TaNb2Ru3 (P4/mmm)

The starting structure is that of NbRu (P4/mmm), with 1/3 of the Nb replaced by Ta in one ordered arrangement.

VASP relaxed the cell in PBE, with PBE PAW potentials (Nb_sv, Ru_pv, Ta_pv), a 450 eV cutoff, Gaussian smearing of 0.1 eV. A copy was also relaxed with the machine-learned potential SevenNet-0.

Computing times, on virtual CPUs of a shared server
Method | k-points | One run
PBE (VASP) | 12×12×4 | 2 min on 1 CPU
r2SCAN (VASP) | 12×12×4 | 4.5 min on 1 CPU
SevenNet-0 | n/a | under 1 s on 1 CPU
One run is the wall time to compute the 6-atom cell from scratch, at fixed geometry with those k-points, plus any analysis of its bands, orbitals and charges, which differs between methods.

A machine-learned potential finds that this structure, once disturbed, distorts and gains at least 18 meV per atom. The density of states is a broadened average over interpolated bands, and can be 20% or more from the value at the Fermi level itself.

Tetragonal, P4/mmm (No. 123), with a = 3.060 Å, c = 10.259 Å
Nb 2g (0, 0, 0.3334)
Ru 2h (1/2, 1/2, 0.1564), 1d (1/2, 1/2, 1/2)
Ta 1a (0, 0, 0)

Property | PBE | SevenNet-0
Formation energy (eV/atom) | −0.243 | −0.252
Volume per atom (Å³) | 16.01 | 16.20
Bulk modulus (GPa) | n/a | 216
Density of states at E_F (states/eV per atom) | 1.03 | n/a
Highest phonon at Γ (cm⁻¹) | 206 | 145

It has no band gap in PBE, and the states at the Fermi level are mainly Ru d and Nb d.

At 0 K, PBE finds it unstable, with imaginary vibration at the zone centre (down to 80i cm⁻¹).